InNiPdSn (P3m1)

InNiPdSn was built from AgCuPdSn (P3m1; itself made from Ag3Sn by substitution) by replacing Cu by Ni, then replacing Ag by In.

GPAW relaxed the cell in PBEsol, with GPAW's PBE PAW data sets, plane waves to 600 eV, Gaussian smearing of 0.1 eV. A copy was also relaxed with PBE (VASP).

Computing times, on virtual CPUs of a shared server
Method | k-points | One run
PBEsol (GPAW) | 13×13×4 | 2.2 min on 2 CPUs
PBE (VASP) | 13×13×4 | not given
r2SCAN (VASP) | 13×13×4 | not given
One run is the wall time to compute the 4-atom cell from scratch, at fixed geometry with those k-points, plus any analysis of its bands, orbitals and charges, which differs between methods.

The cell's proportions changed by 60% as it relaxed. A machine-learned potential finds that this structure, once disturbed, distorts and gains at least 191 meV per atom. The density of states is a broadened average over interpolated bands, and can be 20% or more from the value at the Fermi level itself. The properties listed below are for a state with no moment on Ni. The Fermi velocity is from interpolated bands, which at times puts it 10 to 20% too low.

Method | Formation energy (eV/atom) | Volume per atom (Å³) | Density of states at E_F (states/eV per atom) | Mean Fermi velocity (10⁵ m/s)
PBEsol | −0.009 | 19.57 | 0.51 | 5.7
PBE | −0.015 | 20.77 | 0.53 | 5.6

It has no band gap in PBEsol, and the states at the Fermi level are mainly Ni d and Pd d. The machine-learned potential PET-OMat-S has no result, as it relaxes the crystal to another structure.

The crystal is trigonal (P3m1). Its primitive cell in JSON:
{"lattice_angstrom": [[3.7459, 0.0, 0.0], [-1.873, 3.2441, 0.0], [0.0, 0.0, 6.4416]], "species": ["Ni", "Pd", "In", "Sn"], "fractional": [[0.6667, 0.3333, 0.2547], [0.0, 0.0, 0.4764], [0.6667, 0.3333, 0.7126], [0.0, 0.0, 0.0563]]}